Cu3In3Sb2 (Pmm2)

Cu3In3Sb2 was modelled from Ag3In3Sb2 (Pmm2; itself made from Ag3Sn by substitution) by replacing Ag by Cu.

Method
We optimised the atoms and lattice with plane-wave PBE in VASP, keeping the symmetry. For comparison we relaxed it with the machine-learned potential MACE-MPA-0.

Computing times, on virtual CPUs of a shared server
Method | k-points | One run
PBE (VASP) | 8×4×7 | 3.7 min on 2 CPUs
TPSS (VASP) | 8×4×7 | 4.9 min on 8 CPUs
MACE-MPA-0 | n/a | under 1 s on 1 CPU
One run is the wall time to compute the 8-atom cell from scratch, at fixed geometry with those k-points, plus any analysis of its bands, orbitals and charges, which differs between methods.

A machine-learned potential finds that this structure, once disturbed, distorts and gains at least 61 meV per atom. The density of states is a broadened average over interpolated bands, and can be 20% or more from the value at the Fermi level itself.

Structure
{"space_group": "Pmm2 (No. 25)", "abc_angstrom": [4.47, 8.235, 5.007], "angles": [90, 90, 90], "sites": [["Cu", "1b", 0, 0.5, 0.2149], ["Cu", "2h", 0.5, 0.3447, 0.0609], ["In", "1c", 0.5, 0, 0.0666], ["In", "2g", 0, 0.2637, 0.811], ["Sb", "1a", 0, 0, 0.4444], ["Sb", "1d", 0.5, 0.5, 0.5303]]}

Stability
At 0 K, MACE-MPA-0 finds no imaginary vibration in a supercell of 64 atoms. In PBE it is unstable against its elements.

Properties
Property | PBE | MACE-MPA-0
Formation energy (eV/atom) | 0.101 | 0.088
Volume per atom (Å³) | 23.04 | 22.93
Bulk modulus (GPa) | n/a | 49
Density of states at E_F (states/eV per atom) | 0.39 | n/a

It has no band gap in PBE.